Trigonal NaAlS2 from first principles

This crystal was built from NaInS2 (P-3m1) by replacing In by Al.

How was it computed?
Structure relaxed by r2SCAN in the program VASP. Also run on that structure: G0W0@HSE06 (VASP).

Computing times, on virtual CPUs of a shared Intel Xeon server
Method | k-points | One run
r2SCAN (VASP) | 9×9×4 | not given
SCAN (GPAW) | 9×9×4 | 72 s on 2 CPUs
TASK (GPAW) | 9×9×4 | 51 s on 2 CPUs
HSE12 (VASP) | 5×5×2 | not given
HSE06 (VASP) | 6×6×3 | not given
G0W0@HSE06 (VASP) | 5×5×2 | not given
evGW0@r2SCAN (VASP) | 5×5×2 | not given
RPA@r2SCAN (VASP) | n/a | not given
One run is the wall time to compute the 4-atom cell from scratch, at fixed geometry with those k-points, plus any analysis of its bands, orbitals and charges, which differs between methods. Semilocal runs correct the energies, forces and stresses of HSE06 (VASP) for a coarse k-mesh, and a single run's time leaves them out. The RPA's time for a cell covers about twenty starts of its program, on the primitive cell and several k-meshes, which count as one run.

The G0W0@HSE06 k-mesh misses a band edge, which was reached by a step of 0.33 eV along the r2SCAN bands. The formation energy's elemental references include the S8 molecule. A mobility here is the drift mobility that phonons alone allow, with no impurities, defects or alloy disorder; a Hall mobility can be 0.6 to 2 times that. It is from the Boltzmann equation at the r2SCAN geometry, with bands fitted to a separate HSE06 run and spin–orbit coupling added. The phonons and couplings are PBEsol's, as the program for them takes no meta-GGA. The phonons are adjusted to match the speeds of sound and zone-centre vibrations of r2SCAN (VASP), and PBEsol's permittivity is lowered by a rule tuned to measured ones. In tests with r2SCAN the mobility was 0.7 to 1.2 times the highest measured one for the purest crystals (Si, Ge, GaAs and InP). Across 33 crystals this ratio was typically 1.3, as it was with PBEsol, and between 0.8 and 5 in four cases out of five. A change of under about 10% can be numerical.

Where are the atoms?
Trigonal, P-3m1 (No. 164), with a = 3.537 Å, c = 6.589 Å
Na 1a (0, 0, 0)
S 2d (1/3, 2/3, 0.299)
Al 1b (0, 0, 1/2)

What is known of its stability?
At 0 K, r2SCAN finds no imaginary vibration at the zone centre. The RPA's numerical error is about 5 meV per atom in a crystal with a clear gap and 15 in one without, or at times three times that, so it doesn't resolve smaller differences. In RPA@r2SCAN (VASP), at the r2SCAN geometry, this crystal's formation energy from the elements is −1.540 eV/atom.

What does the calculation predict?
Method | Band gap (eV) | Formation energy (eV/atom) | Volume per atom (Å³) | Electron mobility at 300 K (mean over directions), in cm²/(V s)
r2SCAN | 3.24 | −1.387 | 17.85 | 50.5
G0W0@HSE06 | 4.58 | n/a | n/a | n/a

In r2SCAN the gap is indirect; the valence edge is mainly S p; the conduction edge is mainly Al s and S p. The self-consistent evGW0@r2SCAN in the program VASP gives a band gap of 4.59 eV.